Cu5Si (Cmmm)

The starting structure is a calculated one from the Alexandria database (agm003203700).

Structure relaxed by r2SCAN in our DFT code. Relaxed separately: the hybrid HSE06 (our DFT code), PBEsol (our DFT code) and the machine-learned potential SevenNet-0.

Computing times, on virtual CPUs of a shared Intel Xeon server
Method | k-points | One run
r2SCAN (our DFT code) | 10×10×10 | 2.5 min on 1 CPU
r2SCAN (VASP) | 10×10×10 | not given
PBEsol (our DFT code) | 10×10×10 | 1.9 min on 1 CPU
r2SCAN+D3(BJ)-ATM (our DFT code) | 10×10×10 | 98 s on 1 CPU
HSE06 (our DFT code) | 8×8×8 | 2 min on 6 CPUs
SevenNet-0 | n/a | under 1 s on 1 CPU
One run is the wall time to compute the 6-atom cell from scratch, at fixed geometry with those k-points, plus any analysis of its bands, orbitals and charges, which differs between methods.

HSE06 tends to make a metal's bands too wide and its moments too large, so a GGA is often nearer to measurement. The density of states is a broadened average over interpolated bands, and can be 20% or more from the value at the Fermi level itself.

data_Cu5Si
_symmetry_space_group_name_H-M 'Cmmm'
_symmetry_Int_Tables_number 65
_cell_length_a 3.615
_cell_length_b 10.562
_cell_length_c 3.629
_cell_angle_alpha 90
_cell_angle_beta 90
_cell_angle_gamma 90
loop_
_atom_site_label
_atom_site_fract_x
_atom_site_fract_y
_atom_site_fract_z
Si1 0 0.5 0.5
Cu1 0 0 0
Cu2 0 0.3337 0
Cu3 0 0.163 0.5

Property | r2SCAN | HSE06 | PBEsol | SevenNet-0
Formation energy (eV/atom) | −0.040 | −0.035 | −0.079 | −0.048
Volume per atom (Å³) | 11.55 | 11.99 | 11.44 | 11.92
Bulk modulus (GPa) | n/a | n/a | 169 | 138
Density of states at E_F (states/eV per atom) | 0.30 | 0.23 | 0.31 | n/a
Shear modulus (GPa) | n/a | n/a | 59 | 33
Debye temperature from elasticity (K) | n/a | n/a | 393 | 298
Highest phonon at Γ (cm⁻¹) | 282 | 261 | 282 | 253

It has no band gap in r2SCAN. It has none in HSE06 either. VdW-DF2 in the program VASP disagrees on the volume per atom, giving 13.24 Å³.

At 0 K, r2SCAN finds no imaginary vibration at the zone centre.